Crystal record: YAl3InN5 (Imm2)

This crystal was derived from YSc3InN5 (Imm2; itself made from ScN by substitution) by replacing Sc by Al.

r2SCAN: meta-GGA DFT (VASP), gave the structure
PBEsol: plane-wave DFT (VASP), relaxed for itself
MACE-MPA-0: machine-learned potential, relaxed for itself

Computing times, on virtual CPUs of a shared server
Method | k-points | One run
r2SCAN (VASP) | 8×8×8 | not given
r2SCAN (GPAW) | 8×8×8 | 21 min on 8 CPUs
PBEsol (VASP) | 8×8×8 | not given
SCAN (VASP) | 8×8×8 | not given
MACE-MPA-0 | n/a | under 1 s on 1 CPU
One run is the wall time to compute the 10-atom cell from scratch, at fixed geometry with those k-points, plus any analysis of its bands, orbitals and charges, which differs between methods.

A machine-learned potential finds that this structure, once disturbed, distorts and gains at least 18 meV per atom.

Property | Method and value
Band gap (eV) | r2SCAN gives 1.91, PBEsol gives 1.40
Formation energy (eV/atom) | r2SCAN gives −1.078, PBEsol gives −0.998, MACE-MPA-0 gives −0.878
Volume per atom (Å³) | r2SCAN gives 10.47, PBEsol gives 10.43, MACE-MPA-0 gives 10.75
Harmonic-mean electron mass (m_e) | r2SCAN gives 0.472, PBEsol gives 0.432
Harmonic-mean hole mass (m_e) | r2SCAN gives 0.49, PBEsol gives 0.47

In r2SCAN the gap is indirect; the valence edge is mainly N p; the conduction edge is mainly Y d.

At 0 K, MACE-MPA-0 finds it unstable, with imaginary vibration at the zone centre (down to 234i cm⁻¹).

The crystal is orthorhombic (Imm2). Its primitive cell in extended XYZ format, in Å:
10
Lattice="-3.0162 0 0 0 4.4885 0 1.5081 -2.2443 -7.7337" pbc="T T T"
N 0 2.244 -0.192
N -1.508 0 -1.553
N 0 2.244 -2.863
N -1.508 0 -4.365
N 0 2.244 -6.476
Al 0 0 -0.146
Al -1.508 2.244 -1.542
Al 0 0 -2.939
Y -1.508 2.244 -4.588
In 0 0 -6.272

Y has 6 N at 2.26 to 2.42 Å; Al has 6 N at 2.00 to 2.25 Å; In has 6 N at 2.24 to 2.43 Å.